Monoclinic W4S3Te5 from first principles

The starting structure is that of WTe2 (Pmn2_1), with 3/8 of the Te replaced by S in one ordered arrangement.

We optimised the atoms and lattice with plane-wave r2SCAN+D3(BJ) in VASP, keeping the symmetry. We then ran LDA (Quantum ESPRESSO) on the result. For comparison we relaxed it with rev-vdW-DF2 (VASP).

Computing times, on virtual CPUs of a shared Intel Xeon server
Method | k-points | One run
r2SCAN+D3(BJ) (VASP) | 5×9×2 | not given
rev-vdW-DF2 (VASP) | 5×9×2 | not given
LDA (Quantum ESPRESSO) | 5×9×2 | 6.6 min on 6 CPUs
r2SCAN+rVV10 (VASP) | 5×9×2 | not given
One run is the wall time to compute the 12-atom cell from scratch, at fixed geometry with those k-points, plus any analysis of its bands, orbitals and charges, which differs between methods.

The formation energy's elemental references include the S8 molecule. The density of states is a broadened average over interpolated bands, and can be 20% or more from the value at the Fermi level itself.

The crystal is monoclinic (Pm). Its primitive cell in extended XYZ format, in Å:
12
Lattice="5.9992 0 0.2699 0 3.3574 0 0.6184 0 14.2736" pbc="T T T"
S 4.732 1.679 5.797
S 3.625 0 1.473
S 2.579 1.679 8.502
Te 5.29 1.679 13.062
Te 1.786 0 5.657
Te 2.349 0 12.43
Te 5.587 0 9.61
Te 0.552 1.679 2.308
W 6.285 1.679 7.619
W 0.021 0 0.26
W 2.303 1.679 0.201
W 4.034 0 7.36

Formation energy (eV/atom): r2SCAN+D3(BJ) gives −0.333, rev-vdW-DF2 gives −0.306
Density of states within 0.4 eV of E_F (states/eV per atom): r2SCAN+D3(BJ) gives 0.23, rev-vdW-DF2 gives 0.29, LDA gives 0.29